Monoclinic SrCaBi3 from first principles

This crystal was derived from Ba2Bi3 (Immm) by replacing Ba by Ca, then replacing 50% of the Ca by Sr in an ordered pattern.

How was it computed?
The DFT code relaxed the cell in PBEsol, with the DFT code's soft PAW datasets, plane waves to 420 eV, Gaussian smearing of 0.1 eV. A copy was also relaxed with the hybrid HSE06 and the machine-learned potential MACE-MPA-0.

Computing times, on virtual CPUs of a shared AMD EPYC server
Method | k-points | One run
PBEsol | 6×6×5 | 93 s on 1 CPU
r2SCAN | 6×6×5 | 1.7 min on 1 CPU
HSE06 | 6×6×5 | 89 s on 12 CPUs
MACE-MPA-0 | n/a | under 1 s on 1 CPU
One run is the wall time to compute the 10-atom cell from scratch, at fixed geometry with those k-points, plus any analysis of its bands, orbitals and charges, which differs between methods.

HSE06 tends to make a metal's bands too wide and its moments too large, so a GGA is often nearer to measurement. The density of states is a broadened average over interpolated bands, and can be 20% or more from the value at the Fermi level itself.

Where are the atoms?
The crystal is monoclinic (C2/c). Its primitive cell in POSCAR format:
SrCaBi3
1.0
2.2414 -3.9654 4.6352
-2.2414 3.9654 4.6352
-8.9583 0.0037 0
Sr Ca Bi
2 2 6
Direct
0.2772 0.2772 0
0.7228 0.7228 0.5
0.2754 0.2754 0.5
0.7246 0.7246 0
0 0 0.25
0 0 0.75
0.2939 0.6991 0.1495
0.3009 0.7061 0.6495
0.7061 0.3009 0.3505
0.6991 0.2939 0.8505

What is known of its stability?
At 0 K, PBEsol finds no imaginary vibration at the zone centre, though MACE-MPA-0 finds a vibration that is very soft or unstable. Its PBEsol energy of mixing from Ca2Bi3 and Sr2Bi3 in the Immm structure is +8 meV/atom.

What does the calculation predict?
Property | Method and value
Formation energy (eV/atom) | PBEsol gives −0.689, HSE06 gives −0.725, MACE-MPA-0 gives −0.659
Volume per atom (Å³) | PBEsol gives 32.92, HSE06 gives 33.98, MACE-MPA-0 gives 35.41
Bulk modulus (GPa) | PBEsol gives 40, MACE-MPA-0 gives 37
Density of states within 0.4 eV of E_F (states/eV per atom) | PBEsol gives 0.42, HSE06 gives 0.34
Shear modulus (GPa) | PBEsol gives 17, MACE-MPA-0 gives 14

It has no band gap in PBEsol, and the states at the Fermi level are mainly Bi p. It has none in HSE06 either.